Computed properties of Ga3Al2As4Sb (Cm)

The starting structure is that of GaAs (F-43m), with 2/5 of the Ga replaced by Al and 1/5 of the As replaced by Sb in one ordered arrangement.

r2SCAN: meta-GGA DFT (our DFT code), gave the structure
HSE06: hybrid DFT (our DFT code), relaxed for itself
PBEsol: plane-wave DFT (our DFT code), relaxed for itself

Computing times, on virtual CPUs of a shared AMD EPYC server
Method | k-points | One run
r2SCAN (our DFT code) | 8×8×8 | 5 min on 2 CPUs
PBEsol (our DFT code) | 8×8×8 | 3.2 min on 2 CPUs
r2SCAN+D3(BJ) (our DFT code) | 8×8×8 | 6 min on 8 CPUs
HSE06 (our DFT code) | 4×4×4 | 2.7 min on 2 CPUs
HISS (our DFT code) | 4×4×4 | 2.7 min on 2 CPUs
One run is the wall time to compute the 10-atom cell from scratch, at fixed geometry with those k-points, plus any analysis of its bands, orbitals and charges, which differs between methods. Semilocal runs correct the energies, forces and stresses of HSE06 (our DFT code) and HISS (our DFT code) for a coarse k-mesh, and a single run's time leaves them out.

Spin-orbit coupling is left out of the properties listed below, though the crystal holds Sb. The HSE06 k-mesh is coarse, which can put its gap about 0.05 eV off.

Band gap (eV): r2SCAN gives 1.21, HSE06 gives 1.52, PBEsol gives 0.69
Formation energy (eV/atom): r2SCAN gives −0.451, HSE06 gives −0.456, PBEsol gives −0.297
Volume per atom (Å³): r2SCAN gives 23.99, HSE06 gives 24.10, PBEsol gives 23.87
Harmonic-mean electron mass (m_e): r2SCAN gives 0.082, HSE06 gives 0.085
Harmonic-mean hole mass (m_e): r2SCAN gives 0.18, HSE06 gives 0.19

In r2SCAN the gap is direct; the valence edge is mainly Sb p and As p; the conduction edge is mainly Ga s and As s. The hybrid HISS in our DFT code disagrees on the harmonic-mean electron mass, giving 0.364 m_e. Local-orbital PBEsol in the program CP2K has no result, as it failed a test of convergence.

At 0 K, r2SCAN finds no imaginary vibration at the zone centre.

Monoclinic, Cm (No. 8), with a = 13.525 Å, b = 4.079 Å, c = 9.995 Å, β = 119.5°
Al 2a (0.5971, 0, 0.384), 2a (0.3883, 0, 0.597)
Ga 2a (0.0019, 0, 0.998), 2a (0.8020, 0, 0.203), 2a (0.2102, 0, 0.818)
As 2a (0.7968, 0, 0.447), 2a (0.4029, 0, 0.853), 2a (0.2033, 0, 0.059), 2a (0.9977, 0, 0.242)
Sb 2a (0.5997, 0, 0.650)

Al has 3 As at 2.45 to 2.47 and 1 Sb at 2.64 to 2.65 Å.